Computed properties of Ru3Pd3Ge2Si (P-6)

This crystal was modelled from Pt3Pd3Ge2Si (P-6; itself made from Pt2Ge by substitution) by replacing Pt by Ru.

How was it computed?
Our DFT code relaxed the cell in r2SCAN, with our DFT code's soft PAW datasets, plane waves to 500 eV, Gaussian smearing of 0.1 eV. That geometry also served for the hybrid HSE06 (our DFT code). A copy was also relaxed with PBEsol (our DFT code) and the machine-learned potential PET-OMAD-S.

Computing times, on virtual CPUs of a shared Intel Xeon server
Method | k-points | One run
r2SCAN (our DFT code) | 6×6×9 | 2.5 min on 1 CPU
r2SCAN (VASP) | 6×6×9 | not given
PBEsol (our DFT code) | 6×6×9 | 1.7 min on 1 CPU
MS-PBEl (VASP) | 6×6×9 | not given
r2SCAN+SOC (our DFT code) | 6×6×9 | 3.4 min on 2 CPUs
HSE06 (our DFT code) | 6×6×9 | 2.4 min on 8 CPUs
PET-OMAD-S | n/a | under 1 s on 1 CPU
One run is the wall time to compute the 9-atom cell from scratch, at fixed geometry with those k-points, plus any analysis of its bands, orbitals and charges, which differs between methods.

HSE06 tends to make a metal's bands too wide and its moments too large, so a GGA is often nearer to measurement. The density of states is a broadened average over interpolated bands, and can be 20% or more from the value at the Fermi level itself.

Where are the atoms?
data_Ru3Pd3Ge2Si
_symmetry_space_group_name_H-M 'P-6'
_symmetry_Int_Tables_number 174
_cell_length_a 6.338
_cell_length_b 6.338
_cell_length_c 3.771
_cell_angle_alpha 90
_cell_angle_beta 90
_cell_angle_gamma 120
loop_
_atom_site_label
_atom_site_fract_x
_atom_site_fract_y
_atom_site_fract_z
Si1 0.6667 0.3333 0
Ge1 0.3333 0.6667 0
Ge2 0 0 0.5
Pd1 0.6132 0.0337 0.5
Ru1 0.0022 0.2611 0

What does the calculation predict?
Property | r2SCAN | HSE06 | PBEsol | PET-OMAD-S
Formation energy (eV/atom) | −0.223 | n/a | −0.255 | −0.270
Volume per atom (Å³) | 14.58 | n/a | 14.33 | 14.27
Bulk modulus (GPa) | n/a | n/a | 206 | 200
Density of states at E_F (states/eV per atom) | 0.94 | 0.72 | 0.97 | n/a
Shear modulus (GPa) | n/a | n/a | 48 | 48
Debye temperature from elasticity (K) | n/a | n/a | 300 | 299
Highest phonon at Γ (cm⁻¹) | n/a | n/a | 364 | 354

It has no band gap in r2SCAN, and the states at the Fermi level are mainly Ru d and Pd d. It has none in HSE06 either.

What is known of its stability?
At 0 K, PBEsol finds an imaginary vibration in a supercell of 144 atoms, which may only come from too few k-points.